Crystal record: Mn4FeIr3 (I4/mmm)

This crystal was derived from Hf4FeIr3 (I4/mmm) by replacing Hf by Mn.

Method
We optimised the atoms and lattice with plane-wave PBEsol in our DFT code, keeping the symmetry. For comparison we relaxed it with the hybrid HSE06 (our DFT code) and the machine-learned potential SevenNet-0.

Computing times, on virtual CPUs of a shared AMD EPYC server
Method | k-points | One run
PBEsol (our DFT code) | 8×8×8 | 85 s on 1 CPU
r2SCAN-L (VASP) | 8×8×8 | not given
r2SCAN (our DFT code) | 8×8×8 | 90 s on 1 CPU
HSE06 (our DFT code) | 7×7×7 | 55 s on 12 CPUs
SevenNet-0 | n/a | under 1 s on 1 CPU
PBEsol+DMFT (w2dynamics) | 8×8×8 | not given
One run is the wall time to compute the 8-atom cell from scratch, at fixed geometry with those k-points, plus any analysis of its bands, orbitals and charges, which differs between methods. DMFT's k-points and times are for primitive cells, which can have fewer atoms, and one run covers its bands and all the iterations of its loop.

The formation energy's elemental references include antiferromagnetic fcc Mn. HSE06 tends to make a metal's bands too wide and its moments too large, so a GGA is often nearer to measurement. Bulk Mn4FeIr3 was computed with parallel spins. At its relaxed geometry under PBEsol, the lower of two antiparallel starts ends about 30 meV per magnetic atom higher, and no other order was tried.

Structure
The crystal is tetragonal (I4/mmm). Its primitive cell in extended XYZ format, in Å:
8
Lattice="0 -4.1489 0 -4.1489 0 0 2.0744 -2.0744 -5.9532" pbc="T T T"
Fe 0 0 0
Mn -2.074 -4.149 -4.52
Mn 0 -2.074 -1.433
Mn 0 -2.074 -4.52
Mn -2.074 -4.149 -1.433
Ir -2.074 -2.074 0
Ir -2.074 -2.074 -2.969
Ir 0 -4.149 -2.985

Properties
Method | Formation energy (eV/atom) | Spin moment per atom (μB) | Volume per atom (Å³) | Bulk modulus (GPa)
PBEsol | −0.012 | 1.84 | 12.81 | 250
HSE06 | n/a | 2.64 | n/a | n/a
SevenNet-0 | −0.129 | n/a | 13.22 | n/a

It has no band gap in PBEsol, and the states at the Fermi level are mainly Mn d and Ir d. It has none in HSE06 either. r2SCAN in our DFT code disagrees on the bulk modulus, giving 175 GPa. Dynamical mean-field theory (PBEsol+DMFT in w2dynamics; U = 6.6 eV and J = 0.82 eV on Fe d; U = 6 eV and J = 0.76 eV on Mn d) describes the paramagnet at 600 K. Such results depend on U and J. The paramagnet is a bad metal, in which d electrons of Mn scatter too strongly to form quasiparticles, so it has no mass enhancement. It has unscreened d moments of up to 3.2 μB.

Stability
At 0 K, PBEsol finds no imaginary vibration at the zone centre, though SevenNet-0 finds it unstable, with imaginary vibration at the zone centre (down to 31i cm⁻¹).